Relaxed structures: Hf5TiCN5

One point defect at a time was put into Hf5TiCN5: N vacancy (site 1 of 5); N vacancy (site 3 of 5); C-on-N antisite (site 4 of 5). The perfect cell has 24 atoms. Its lattice was held, and the atoms relaxed.

Hf5TiCN5 (Pm), relaxed in r2SCAN:
{"group": "Pm", "cell": {"a": 5.528, "b": 3.193, "c": 7.783, "beta": 90.12}, "sites": [["C", "1a", 0.6631, 0, 0.8306], ["Hf", "1a", 0.6638, 0, 0.3355], ["Hf", "1a", 0.9963, 0, 0.9952], ["Hf", "1b", 0.1703, 0.5, 0.3397], ["Hf", "1b", 0.4979, 0.5, 0.9934], ["Hf", "1b", 0.8302, 0.5, 0.6672], ["N", "1a", 0.0043, 0, 0.4987], ["N", "1a", 0.3298, 0, 0.17], ["N", "1b", 0.1684, 0.5, 0.8297], ["N", "1b", 0.4974, 0.5, 0.501], ["N", "1b", 0.8355, 0.5, 0.1698], ["Ti", "1a", 0.3429, 0, 0.6692]]}

Hf5TiCN5 (Pm), relaxed in PBEsol:
{"group": "Pm", "cell": {"a": 5.492, "b": 3.174, "c": 7.738, "beta": 90.1}, "sites": [["C", "1a", 0.662, 0, 0.83], ["Hf", "1a", 0.6641, 0, 0.3357], ["Hf", "1a", 0.9974, 0, 0.9955], ["Hf", "1b", 0.1699, 0.5, 0.339], ["Hf", "1b", 0.4976, 0.5, 0.9947], ["Hf", "1b", 0.8313, 0.5, 0.6665], ["N", "1a", 0.0054, 0, 0.5], ["N", "1a", 0.3305, 0, 0.1695], ["N", "1b", 0.1697, 0.5, 0.8282], ["N", "1b", 0.4963, 0.5, 0.503], ["N", "1b", 0.8349, 0.5, 0.169], ["Ti", "1a", 0.341, 0, 0.6688]]}

A neutral N vacancy (site 1 of 5) in Hf5TiCN5 (Pm), 24-atom cell, relaxed in r2SCAN:
23
Lattice="-5.5276 3.1932 -0.0059 5.5276 3.1932 0.0059 -0.0084 -3.1932 -7.783" pbc="T T T"
N 0.917 -1.586 -6.484
N 3.682 0 -6.464
N 0.917 1.586 -6.484
N -1.822 0 -6.446
Hf -3.654 0 -5.173
Hf -0.935 1.582 -5.161
Hf 4.593 1.612 -5.155
Hf 1.855 0 -5.145
N -0.034 0 -3.893
N -2.735 1.611 -3.878
N 2.793 1.582 -3.872
Hf -4.596 1.617 -2.591
Hf 0.931 1.576 -2.585
Ti -1.939 3.193 -2.557
Ti 3.626 3.193 -2.594
N -0.937 1.606 -1.32
C -3.679 3.193 -1.345
C 1.861 3.193 -1.318
N -0.937 4.781 -1.32
Hf 0 0 -0.041
Hf -2.755 1.589 -0.042
Hf 2.773 1.604 -0.036
Hf 0.027 3.193 -0.036

A neutral N vacancy (site 1 of 5) in Hf5TiCN5 (Pm), 24-atom cell, relaxed in PBEsol:
23
Lattice="-5.4919 3.1743 -0.0048 5.4919 3.1743 0.0048 -0.0069 -3.1743 -7.738" pbc="T T T"
N 0.91 -1.584 -6.443
N -1.811 0 -6.408
N 3.664 0 -6.426
N 0.91 1.584 -6.443
Hf -0.932 -1.566 -5.14
Hf -3.62 0 -5.148
Hf 1.844 0 -5.118
Hf -0.932 1.566 -5.14
N -0.035 0 -3.864
N -2.714 1.599 -3.843
N 2.778 1.575 -3.838
Hf -4.566 1.609 -2.575
Hf 0.926 1.565 -2.57
Ti 3.612 3.174 -2.581
Ti -1.929 3.174 -2.538
N -0.935 1.599 -1.327
C -3.652 3.174 -1.339
C 1.854 3.174 -1.316
N -0.935 4.75 -1.327
Hf -0.004 0 -0.038
Hf -2.735 1.581 -0.033
Hf 2.757 1.594 -0.028
Hf 0.021 3.174 -0.033

A neutral N vacancy (site 3 of 5) in Hf5TiCN5 (Pm), 24-atom cell, relaxed in r2SCAN:
23
Lattice="-5.5276 3.1932 -0.0059 5.5276 3.1932 0.0059 -0.0084 -3.1932 -7.783" pbc="T T T"
N 0.911 1.597 -6.474
N 0.928 -1.597 -6.442
N -1.839 0.018 -6.443
N 3.689 -0.018 -6.437
Hf -3.679 0.005 -5.175
Hf 1.849 -0.005 -5.169
Hf -0.948 1.597 -5.146
Hf 4.596 1.597 -5.146
N -0.035 -0.002 -3.902
N -2.751 1.597 -3.888
N 2.77 1.597 -3.866
N -0.035 3.196 -3.902
Hf -4.59 1.597 -2.575
Hf 0.948 1.597 -2.61
Ti 3.617 3.095 -2.617
Ti -1.91 3.291 -2.623
C -3.653 3.185 -1.327
C 1.875 3.202 -1.321
N -0.932 4.79 -1.331
Hf 2.772 1.597 -0.064
Hf 0.023 3.213 -0.013
Hf 2.755 4.79 -0.004
Hf 0.023 6.366 -0.013

A neutral N vacancy (site 3 of 5) in Hf5TiCN5 (Pm), 24-atom cell, relaxed in PBEsol:
23
Lattice="-5.4919 3.1743 -0.0048 5.4919 3.1743 0.0048 -0.0069 -3.1743 -7.738" pbc="T T T"
N 0.917 -1.587 -6.416
N -1.825 0.011 -6.416
N 3.667 -0.011 -6.411
N 0.911 1.587 -6.446
Hf -3.656 0.005 -5.142
Hf 1.836 -0.005 -5.138
Hf -0.938 1.587 -5.121
Hf 4.567 1.587 -5.117
N -0.042 0.001 -3.866
N -0.042 3.174 -3.866
N -2.722 1.587 -3.847
N 2.753 1.587 -3.832
Hf -4.564 1.587 -2.566
Hf 0.943 1.587 -2.6
Ti 3.596 3.073 -2.611
Ti -1.896 3.275 -2.616
C -3.625 3.168 -1.321
C 1.867 3.181 -1.316
N -0.931 4.762 -1.331
Hf 2.757 1.587 -0.054
Hf 0.025 3.202 -0.007
Hf 2.734 4.762 0.002
Hf 0.025 6.321 -0.007

A neutral C-on-N antisite (site 4 of 5) in Hf5TiCN5 (Pm), 24-atom cell, relaxed in r2SCAN:
24
Lattice="-5.5276 3.1932 -0.0059 5.5276 3.1932 0.0059 -0.0084 -3.1932 -7.783" pbc="T T T"
N 0.895 -1.597 -6.473
N -1.826 -0.01 -6.472
N 3.702 0.01 -6.466
N 0.904 1.597 -6.482
Hf -3.664 0.026 -5.16
Hf 1.864 -0.026 -5.154
Hf -0.946 1.597 -5.14
Hf 4.582 1.597 -5.129
N -0.029 0.003 -3.903
C -2.749 1.597 -3.866
N 2.773 1.597 -3.882
N -0.029 3.19 -3.903
Ti -1.906 0.056 -2.6
Hf -4.604 1.597 -2.594
Hf 0.938 1.597 -2.59
Ti -1.906 3.137 -2.6
N -0.927 1.597 -1.318
C -3.669 3.196 -1.316
C 1.858 3.19 -1.31
N -0.934 4.79 -1.296
Hf -2.756 1.597 -0.059
Hf 0.019 0.009 -0.039
Hf 2.778 1.597 -0.048
Hf 0.019 3.185 -0.039

A neutral C-on-N antisite (site 4 of 5) in Hf5TiCN5 (Pm), 24-atom cell, relaxed in PBEsol:
24
Lattice="-5.4919 3.1743 -0.0048 5.4919 3.1743 0.0048 -0.0069 -3.1743 -7.738" pbc="T T T"
N 0.896 -1.587 -6.438
N -1.817 -0.006 -6.435
N 3.674 0.006 -6.43
N 0.902 1.587 -6.449
Hf -3.643 0.018 -5.131
Hf 1.849 -0.018 -5.127
Hf -0.932 1.587 -5.117
Hf 4.556 1.587 -5.108
N -0.033 0.002 -3.871
N -0.033 3.172 -3.871
C -2.725 1.587 -3.833
N 2.763 1.587 -3.844
Ti -1.881 0.041 -2.582
Hf 0.926 1.587 -2.581
Ti -1.881 3.134 -2.582
Hf 0.91 4.762 -2.575
N -0.929 1.587 -1.323
C -3.64 3.176 -1.313
C 1.852 3.172 -1.308
N -0.935 4.762 -1.303
Hf 0.013 0.008 -0.036
Hf -2.736 1.587 -0.048
Hf 2.76 1.587 -0.039
Hf 0.013 3.166 -0.036
